Relaxed structures: Si

Biaxial strain was applied to pure Si in the (0001) plane. Positive strain is tensile. The atoms and the rest of the lattice relaxed, so that the only stress is the imposed one.

Si (P63/mmc), +1.2% biaxial strain in the (0001) plane, relaxed in PBEsol (VASP):
{"group": "P6_3/mmc", "cell": {"a": 3.872, "c": 6.3}, "sites": [["Si", "4f", "1/3", "2/3", 0.0619]]}

Si (P63/mmc), +2.4% biaxial strain in the (0001) plane, relaxed in PBEsol (VASP):
{"group": "P6_3/mmc", "cell": {"a": 3.918, "c": 6.276}, "sites": [["Si", "4f", "1/3", "2/3", 0.0609]]}

Si (P63/mmc), +3.6% biaxial strain in the (0001) plane, relaxed in PBEsol (VASP):
{"group": "P6_3/mmc", "cell": {"a": 3.964, "c": 6.255}, "sites": [["Si", "4f", "1/3", "2/3", 0.06]]}

Si (P63/mmc), +3.6% biaxial strain in the (0001) plane, other dimensions held, relaxed in PBEsol (VASP):
{"group": "P6_3/mmc", "cell": {"a": 3.964, "c": 6.326}, "sites": [["Si", "4f", "1/3", "2/3", 0.0608]]}
